Ti2InN3 (P-3m1)

The starting structure is that of TiN (Fm-3m), with 1/3 of the Ti replaced by In in one ordered arrangement.

How was it computed?
VASP relaxed the cell in PBEsol, with PBE PAW potentials (N, Ti_sv, In_d), a 520 eV cutoff, Gaussian smearing of 0.1 eV. A copy was also relaxed with the machine-learned potential SevenNet-0.

Computing times, on virtual CPUs of a shared server
Method | k-points | One run
PBEsol (VASP) | 14×14×5 | 2.1 min on 1 CPU
SevenNet-0 | n/a | under 1 s on 1 CPU
One run is the wall time to compute the 6-atom cell from scratch, at fixed geometry with those k-points, plus any analysis of its bands, orbitals and charges, which differs between methods.

The density of states is a broadened average over interpolated bands, and can be 20% or more from the value at the Fermi level itself.

Where are the atoms?
The crystal is trigonal (P-3m1). Its primitive cell in fractional coordinates:
a, b, c = 3.068, 3.068, 7.663 Å; α, β, γ = 90°, 90°, 120°
N 0.6667 0.3333 0.6876
N 0.3333 0.6667 0.3124
N 0 0 0
Ti 0.3333 0.6667 0.852
Ti 0.6667 0.3333 0.148
In 0 0 0.5

What does the calculation predict?
Property | PBEsol | SevenNet-0
Formation energy (eV/atom) | −1.122 | −0.987
Volume per atom (Å³) | 10.41 | 10.66
Bulk modulus (GPa) | 246 | 259
Density of states at E_F (states/eV per atom) | 0.30 | n/a
Shear modulus (GPa) | 140 | 89
Highest phonon at Γ (cm⁻¹) | 582 | 524

It has no band gap in PBEsol, and the states at the Fermi level are mainly Ti d.

What is known of its stability?
At 0 K, PBEsol finds no imaginary vibration at the zone centre.